Relaxed structures: Mo2SSeTe2

The amount of In in Mo2SSeTe2 was varied, by putting it in place of one Mo atom (next to 2 S and 4 Te) in cells of 24 and 12 atoms. In each cell the atoms and the lattice relaxed.

In substituting for Mo (next to 2 S and 4 Te) in Mo2SSeTe2 (Cm), 25% In, relaxed in rVV10:
12
Lattice="0 3.4822 0 -1.1262 0 5.9557 14.1058 -1.7411 0.0525" pbc="T T T"
Mo 10.457 0 0.375
S 8.821 1.741 1.031
Te 1.568 1.741 1.411
Se 11.938 1.741 1.615
Te 5.03 1.741 2.337
Mo 3.005 0 3.079
Mo 9.92 1.741 3.233
S 0.591 0 3.873
Se 8.142 0 3.994
Te 11.545 0 4.644
In 2.061 1.741 5.141
Te 4.797 0 5.317
